Relaxed structures: HfZrN2

One point defect at a time was put into HfZrN2: N vacancy (next to 3 Hf and 3 Zr); N vacancy (next to 6 Zr). The perfect cell has 32 atoms. Its lattice was held, and the atoms relaxed.

A neutral N vacancy (next to 3 Hf and 3 Zr) in HfZrN2 (P-3m1), 32-atom cell, relaxed in LDA (VASP):
{"group": "P3m1", "cell": {"a": 6.247, "c": 10.763}, "sites": [["Hf", "1b", "1/3", "2/3", 0.874], ["Hf", "1c", "2/3", "1/3", 0.1256], ["Hf", "3d", 0.1666, 0.3332, 0.1225], ["Hf", "3d", 0.3396, 0.1698, 0.8782], ["N", "1a", 0, 0, 0.2455], ["N", "1a", 0, 0, 0.5043], ["N", "1a", 0, 0, 0.9942], ["N", "3d", 0, 0.5, 0.4998], ["N", "3d", 0.0004, 0.5002, 0.0003], ["N", "3d", 0.5001, 0.0002, 0.7537], ["N", "3d", 0.5002, 0.0005, 0.2463], ["Zr", "1b", "1/3", "2/3", 0.3724], ["Zr", "1c", "2/3", "1/3", 0.6279], ["Zr", "3d", 0.1694, 0.3388, 0.6246], ["Zr", "3d", 0.3327, 0.1664, 0.3754]]}

A neutral N vacancy (next to 6 Zr) in HfZrN2 (P-3m1), 32-atom cell, relaxed in LDA (VASP):
{"group": "P-3m1", "cell": {"a": 6.247, "c": 10.763}, "sites": [["Hf", "2d", "1/3", "2/3", 0.8779], ["Hf", "6i", 0.1665, 0.333, 0.1253], ["N", "1a", 0, 0, 0], ["N", "2c", 0, 0, 0.2503], ["N", "3e", 0, 0.5, 0], ["N", "3f", 0, 0.5, 0.5], ["N", "6i", 0.0002, 0.5001, 0.246], ["Zr", "2d", "1/3", "2/3", 0.3759], ["Zr", "6i", 0.1696, 0.3392, 0.6281]]}
